Y5AlSb6 (R3)

Y5AlSb6 was modelled from In5AlN6 (R3; itself made from InN by substitution) by replacing N by Sb, then replacing In by Y.

r2SCAN: meta-GGA DFT (our DFT code), gave the structure
PBEsol: plane-wave DFT (our DFT code), relaxed for itself
MACE-MPA-0: machine-learned potential, relaxed for itself
r2SCAN-L: meta-GGA DFT (VASP), at the r2SCAN geometry

Computing times, on virtual CPUs of a shared Intel Xeon server
Method | k-points | One run
r2SCAN (our DFT code) | 5×5×5 | 3.7 min on 2 CPUs
r2SCAN (VASP) | 5×5×5 | not given
PBEsol (our DFT code) | 5×5×5 | 2.3 min on 2 CPUs
LAK (VASP) | 5×5×5 | not given
r2SCAN-L (VASP) | 5×5×5 | not given
HSEsol (VASP) | 3×3×3 | not given
HSE06 (our DFT code) | 3×3×3 | 4.9 min on 2 CPUs
MACE-MPA-0 | n/a | under 1 s on 1 CPU
One run is the wall time to compute the 12-atom cell from scratch, at fixed geometry with those k-points, plus any analysis of its bands, orbitals and charges, which differs between methods.

The cell's proportions changed by 37% as it relaxed. r2SCAN-L is an orbital-free form of r2SCAN, which takes the density's Laplacian in place of the kinetic energy density. The density of states is a broadened average over interpolated bands, and can be 20% or more from the value at the Fermi level itself.

data_Y5AlSb6
_symmetry_space_group_name_H-M 'R3'
_symmetry_Int_Tables_number 146
_cell_length_a 8.902
_cell_length_b 8.902
_cell_length_c 18.726
_cell_angle_alpha 90
_cell_angle_beta 90
_cell_angle_gamma 120
loop_
_atom_site_label
_atom_site_fract_x
_atom_site_fract_y
_atom_site_fract_z
Sb1 0 0 0.3122
Sb2 0.3673 0.3315 0.1429
Sb3 0 0 0.9871
Sb4 0 0 0.6377
Al1 0 0 0.8423
Y1 0 0 0.1486
Y2 0.0047 0.6651 0.3089
Y3 0 0 0.4766

At 0 K, MACE-MPA-0 finds no imaginary vibration at the zone centre.

Property | r2SCAN | PBEsol | MACE-MPA-0 | r2SCAN-L
Formation energy (eV/atom) | −0.922 | −0.692 | −0.715 | n/a
Volume per atom (Å³) | 35.70 | 34.42 | 35.88 | n/a
Bulk modulus (GPa) | n/a | n/a | 49 | n/a
Density of states within 0.4 eV of E_F (states/eV per atom) | 0.15 | 0.22 | n/a | 0.19

It has no band gap in r2SCAN, and the states at the Fermi level are mainly Y d.